Relaxed structures: Fe4Co

Films of Fe4Co were cut with (001) or (100) faces. Each has the bulk's composition, and bare surfaces. Indices refer to the conventional cell of the ordered crystal (C2/m). On the cubic axes of the simpler crystal in which Fe and Co aren't told apart, (001) is of the type {311} and (100) is of the type {211}. The in-plane lattice was held at the bulk's, and all atoms relaxed.

The (001) surface of Fe4Co (C2/m), 10.3 Å film, relaxed in PBEsol (GPAW) (doubtful):
10
Lattice="2.4161 0 0 -1.208 4.007 0 0 0 22.2848" pbc="T T F"
Fe 1.208 1.07 6.629
Fe 1.208 3.286 7.497
Co 0 1.465 8.579
Fe 0 3.613 9.595
Fe 1.208 1.822 10.646
Fe 1.208 3.999 11.639
Fe 0 2.207 12.69
Co 1.208 0.349 13.706
Fe 1.208 2.535 14.788
Fe 0 0.744 15.655

The (100) surface of Fe4Co (C2/m), 10.5 Å film, relaxed in PBEsol (GPAW) (doubtful):
15
Lattice="5.921 0 0 0 2.4161 0 0 0 22.749" pbc="T T F"
Fe 2.888 1.208 6.611
Fe 1.009 0 7.273
Co 4.919 1.208 7.854
Fe 2.946 0 8.581
Fe 0.991 1.208 9.275
Fe 4.919 0 9.958
Fe 2.957 1.208 10.705
Co 0.979 0 11.374
Fe 4.922 1.208 12.044
Fe 2.959 0 12.791
Fe 0.966 1.208 13.474
Fe 4.933 0 14.168
Co 2.96 1.208 14.895
Fe 0.949 0 15.476
Fe 4.991 1.208 16.138
